Computed properties of In4Ga3As3Sb4 (Cm)

The starting structure is that of InSb (F-43m), with 3/7 of the In replaced by Ga and 3/7 of the Sb replaced by As in one ordered arrangement.

How was it computed?
Structure relaxed by r2SCAN in the program VASP. Also run on that structure: the hybrid HSEsol (VASP). Relaxed separately: PBEsol (VASP) and the machine-learned potential PET-OMat-S.

Computing times, on virtual CPUs of a shared Intel Xeon server
Method | k-points | One run
r2SCAN (VASP) | 5×5×3 | not given
r2SCAN (GPAW) | 5×5×3 | 33 min on 8 CPUs
PBEsol (VASP) | 5×5×3 | not given
mBJ (VASP) | 5×5×3 | not given
HSEsol (VASP) | 3×3×2 | not given
PET-OMat-S | n/a | under 1 s on 1 CPU
One run is the wall time to compute the 14-atom cell from scratch, at fixed geometry with those k-points, plus any analysis of its bands, orbitals and charges, which differs between methods.

What does the calculation predict?
Property | r2SCAN | HSEsol | PBEsol | PET-OMat-S
Band gap (eV) | 0.02 | 0.30 | 0.00 | n/a
Formation energy (eV/atom) | −0.287 | n/a | −0.134 | −0.170
Volume per atom (Å³) | 29.50 | n/a | 29.18 | 30.66
Bulk modulus (GPa) | n/a | n/a | n/a | 44

The r2SCAN gap is so narrow that the bands may be crossed or inverted.

What is known of its stability?
At 0 K, PET-OMat-S finds no imaginary vibration in a supercell of 56 atoms.

Where are the atoms?
The crystal is monoclinic, Cm (No. 8), with a = 19.062 Å, b = 4.381 Å, c = 10.681 Å, β = 112.2°. Its sites are Ga 2a (0.1485, 0, 0.4263), 2a (0.2804, 0, 0.8408), 2a (0.4300, 0, 0.2806); As 2a (0.9985, 0, 0.7550), 2a (0.1477, 0, 0.1930), 2a (0.2790, 0, 0.6075); In 2a (0.0073, 0, 0.0085), 2a (0.5625, 0, 0.7049), 2a (0.7152, 0, 0.1509), 2a (0.8547, 0, 0.5881); Sb 2a (0.4212, 0, 0.0277), 2a (0.5741, 0, 0.4488), 2a (0.7142, 0, 0.8859), 2a (0.8665, 0, 0.3320).